Relaxed structures: Cd5Be3S7Te

A uniaxial stress strained Cd5Be3S7Te along [010]. Positive strain is tensile. Indices refer to the conventional cell of the ordered crystal (Cm). The atoms and the rest of the lattice relaxed, so that the only stress is the imposed one.

Cd5Be3S7Te (Cm), -1% uniaxial strain along [010], relaxed in HSE06 (VASP):
{"group": "Cm", "cell": {"a": 13.901, "b": 7.736, "c": 6.42, "beta": 90.6}, "sites": [["Be", "2a", 0.155, 0.5, 0.009], ["Be", "2a", 0.1753, 0, 0.0047], ["Be", "2a", 0.3279, 0, 0.5006], ["Cd", "2a", 0.3291, 0.5, 0.4551], ["Cd", "4b", 0.0888, 0.2427, 0.5109], ["Cd", "4b", 0.422, 0.2208, 0.0074], ["S", "2a", 0.1585, 0.5, 0.3298], ["S", "2a", 0.1884, 0, 0.3418], ["S", "2a", 0.3074, 0, 0.8358], ["S", "4b", 0.0983, 0.2484, 0.9069], ["S", "4b", 0.4117, 0.2147, 0.4019], ["Te", "2a", 0.3167, 0.5, 0.8849]]}

Cd5Be3S7Te (Cm), -1% uniaxial strain along [010], relaxed in PBEsol (VASP):
{"group": "Cm", "cell": {"a": 13.787, "b": 7.661, "c": 6.382, "beta": 90.65}, "sites": [["Be", "2a", 0.1551, 0.5, 0.0075], ["Be", "2a", 0.1738, 0, 0.0043], ["Be", "2a", 0.3276, 0, 0.5016], ["Cd", "2a", 0.3289, 0.5, 0.4543], ["Cd", "4b", 0.0888, 0.2415, 0.5119], ["Cd", "4b", 0.4225, 0.2181, 0.0082], ["S", "2a", 0.1579, 0.5, 0.3301], ["S", "2a", 0.1883, 0, 0.3418], ["S", "2a", 0.3065, 0, 0.8351], ["S", "4b", 0.0984, 0.2479, 0.9066], ["S", "4b", 0.4122, 0.2149, 0.4017], ["Te", "2a", 0.3179, 0.5, 0.8844]]}

Cd5Be3S7Te (Cm), -1% uniaxial strain along [010], relaxed in r2SCAN (VASP):
{"group": "Cm", "cell": {"a": 13.916, "b": 7.739, "c": 6.427, "beta": 90.66}, "sites": [["Be", "2a", 0.1553, 0.5, 0.0094], ["Be", "2a", 0.1747, 0, 0.0045], ["Be", "2a", 0.328, 0, 0.5009], ["Cd", "2a", 0.3289, 0.5, 0.4544], ["Cd", "4b", 0.0888, 0.2416, 0.5112], ["Cd", "4b", 0.4223, 0.2192, 0.0074], ["S", "2a", 0.1579, 0.5, 0.3306], ["S", "2a", 0.1884, 0, 0.3414], ["S", "2a", 0.3068, 0, 0.8355], ["S", "4b", 0.0981, 0.2483, 0.9067], ["S", "4b", 0.412, 0.215, 0.4019], ["Te", "2a", 0.3177, 0.5, 0.8848]]}

Cd5Be3S7Te (Cm), -2% uniaxial strain along [010], relaxed in HSE06 (VASP):
{"group": "Cm", "cell": {"a": 13.954, "b": 7.658, "c": 6.431, "beta": 90.61}, "sites": [["Be", "2a", 0.1545, 0.5, 0.0091], ["Be", "2a", 0.1754, 0, 0.0042], ["Be", "2a", 0.3284, 0, 0.5008], ["Cd", "2a", 0.3281, 0.5, 0.456], ["Cd", "4b", 0.0888, 0.2417, 0.5115], ["Cd", "4b", 0.4222, 0.2212, 0.0081], ["S", "2a", 0.1587, 0.5, 0.3293], ["S", "2a", 0.1897, 0, 0.341], ["S", "2a", 0.3071, 0, 0.8349], ["S", "4b", 0.0977, 0.2478, 0.9068], ["S", "4b", 0.4126, 0.2153, 0.4018], ["Te", "2a", 0.3154, 0.5, 0.8845]]}

Cd5Be3S7Te (Cm), -2% uniaxial strain along [010], relaxed in PBEsol (VASP):
{"group": "Cm", "cell": {"a": 13.844, "b": 7.583, "c": 6.393, "beta": 90.64}, "sites": [["Be", "2a", 0.1546, 0.5, 0.0077], ["Be", "2a", 0.174, 0, 0.0039], ["Be", "2a", 0.3282, 0, 0.5018], ["Cd", "2a", 0.3278, 0.5, 0.4552], ["Cd", "4b", 0.0888, 0.2403, 0.5124], ["Cd", "4b", 0.4227, 0.2183, 0.0089], ["S", "2a", 0.1581, 0.5, 0.3296], ["S", "2a", 0.1897, 0, 0.3408], ["S", "2a", 0.3061, 0, 0.834], ["S", "4b", 0.0977, 0.2474, 0.9063], ["S", "4b", 0.4131, 0.2155, 0.4017], ["Te", "2a", 0.3167, 0.5, 0.8842]]}

Cd5Be3S7Te (Cm), -2% uniaxial strain along [010], relaxed in r2SCAN (VASP):
{"group": "Cm", "cell": {"a": 13.971, "b": 7.661, "c": 6.438, "beta": 90.66}, "sites": [["Be", "2a", 0.1548, 0.5, 0.0094], ["Be", "2a", 0.1749, 0, 0.004], ["Be", "2a", 0.3287, 0, 0.5011], ["Cd", "2a", 0.3277, 0.5, 0.4554], ["Cd", "4b", 0.0887, 0.2404, 0.5118], ["Cd", "4b", 0.4224, 0.2195, 0.0081], ["S", "2a", 0.158, 0.5, 0.3301], ["S", "2a", 0.1898, 0, 0.3405], ["S", "2a", 0.3066, 0, 0.8345], ["S", "4b", 0.0975, 0.2477, 0.9065], ["S", "4b", 0.4129, 0.2158, 0.4018], ["Te", "2a", 0.3165, 0.5, 0.8846]]}

Cd5Be3S7Te (Cm), -3% uniaxial strain along [010], relaxed in HSE06 (VASP):
{"group": "Cm", "cell": {"a": 14.006, "b": 7.58, "c": 6.442, "beta": 90.61}, "sites": [["Be", "2a", 0.1541, 0.5, 0.0091], ["Be", "2a", 0.1755, 0, 0.0038], ["Be", "2a", 0.329, 0, 0.5009], ["Cd", "2a", 0.327, 0.5, 0.4569], ["Cd", "4b", 0.0888, 0.2406, 0.5121], ["Cd", "4b", 0.4224, 0.2215, 0.0088], ["S", "2a", 0.1587, 0.5, 0.3287], ["S", "2a", 0.191, 0, 0.3402], ["S", "2a", 0.3069, 0, 0.8339], ["S", "4b", 0.0972, 0.2472, 0.9066], ["S", "4b", 0.4135, 0.216, 0.4017], ["Te", "2a", 0.3143, 0.5, 0.8843]]}

Cd5Be3S7Te (Cm), -3% uniaxial strain along [010], relaxed in PBEsol (VASP):
{"group": "Cm", "cell": {"a": 13.898, "b": 7.506, "c": 6.404, "beta": 90.63}, "sites": [["Be", "2a", 0.1543, 0.5, 0.0077], ["Be", "2a", 0.1743, 0, 0.0035], ["Be", "2a", 0.3288, 0, 0.5019], ["Cd", "2a", 0.3265, 0.5, 0.4564], ["Cd", "4b", 0.0887, 0.239, 0.513], ["Cd", "4b", 0.4229, 0.2184, 0.0096], ["S", "2a", 0.1581, 0.5, 0.3291], ["S", "2a", 0.1912, 0, 0.3399], ["S", "2a", 0.3058, 0, 0.8329], ["S", "4b", 0.0972, 0.2469, 0.906], ["S", "4b", 0.414, 0.2164, 0.4016], ["Te", "2a", 0.3156, 0.5, 0.8842]]}

Cd5Be3S7Te (Cm), -3% uniaxial strain along [010], relaxed in r2SCAN (VASP):
{"group": "Cm", "cell": {"a": 14.025, "b": 7.582, "c": 6.449, "beta": 90.65}, "sites": [["Be", "2a", 0.1545, 0.5, 0.0094], ["Be", "2a", 0.1751, 0, 0.0036], ["Be", "2a", 0.3294, 0, 0.5012], ["Cd", "2a", 0.3263, 0.5, 0.4566], ["Cd", "4b", 0.0886, 0.2392, 0.5123], ["Cd", "4b", 0.4227, 0.2197, 0.0088], ["S", "2a", 0.1579, 0.5, 0.3296], ["S", "2a", 0.1912, 0, 0.3396], ["S", "2a", 0.3063, 0, 0.8334], ["S", "4b", 0.0969, 0.2471, 0.9062], ["S", "4b", 0.4137, 0.2167, 0.4017], ["Te", "2a", 0.3154, 0.5, 0.8846]]}

Cd5Be3S7Te (Cm), -3% uniaxial strain along [010], other dimensions held, relaxed in HSE06 (VASP):
{"group": "Cm", "cell": {"a": 13.849, "b": 7.58, "c": 6.408, "beta": 90.59}, "sites": [["Be", "2a", 0.1544, 0.5, 0.0086], ["Be", "2a", 0.175, 0, 0.0037], ["Be", "2a", 0.3286, 0, 0.5011], ["Cd", "2a", 0.3273, 0.5, 0.4552], ["Cd", "4b", 0.0891, 0.2401, 0.5129], ["Cd", "4b", 0.4223, 0.2204, 0.0091], ["S", "2a", 0.1578, 0.5, 0.3285], ["S", "2a", 0.1906, 0, 0.3397], ["S", "2a", 0.3067, 0, 0.8336], ["S", "4b", 0.0977, 0.247, 0.907], ["S", "4b", 0.4131, 0.2155, 0.4021], ["Te", "2a", 0.3152, 0.5, 0.8836]]}

Cd5Be3S7Te (Cm), -3% uniaxial strain along [010], other dimensions held, relaxed in PBEsol (VASP):
{"group": "Cm", "cell": {"a": 13.732, "b": 7.506, "c": 6.37, "beta": 90.65}, "sites": [["Be", "2a", 0.1548, 0.5, 0.0071], ["Be", "2a", 0.1737, 0, 0.0034], ["Be", "2a", 0.3285, 0, 0.502], ["Cd", "2a", 0.3266, 0.5, 0.4548], ["Cd", "4b", 0.089, 0.2383, 0.5138], ["Cd", "4b", 0.4229, 0.217, 0.0101], ["S", "2a", 0.1568, 0.5, 0.3287], ["S", "2a", 0.1907, 0, 0.3391], ["S", "2a", 0.3056, 0, 0.8325], ["S", "4b", 0.0978, 0.2468, 0.9064], ["S", "4b", 0.4135, 0.2159, 0.4021], ["Te", "2a", 0.3169, 0.5, 0.8836]]}

Cd5Be3S7Te (Cm), -3% uniaxial strain along [010], other dimensions held, relaxed in r2SCAN (VASP):
{"group": "Cm", "cell": {"a": 13.862, "b": 7.582, "c": 6.416, "beta": 90.66}, "sites": [["Be", "2a", 0.1548, 0.5, 0.0089], ["Be", "2a", 0.1744, 0, 0.0034], ["Be", "2a", 0.3289, 0, 0.5013], ["Cd", "2a", 0.3268, 0.5, 0.4549], ["Cd", "4b", 0.089, 0.2387, 0.5132], ["Cd", "4b", 0.4225, 0.2185, 0.0093], ["S", "2a", 0.157, 0.5, 0.3293], ["S", "2a", 0.1907, 0, 0.339], ["S", "2a", 0.306, 0, 0.8329], ["S", "4b", 0.0975, 0.247, 0.9067], ["S", "4b", 0.4134, 0.2161, 0.4021], ["Te", "2a", 0.3164, 0.5, 0.8838]]}
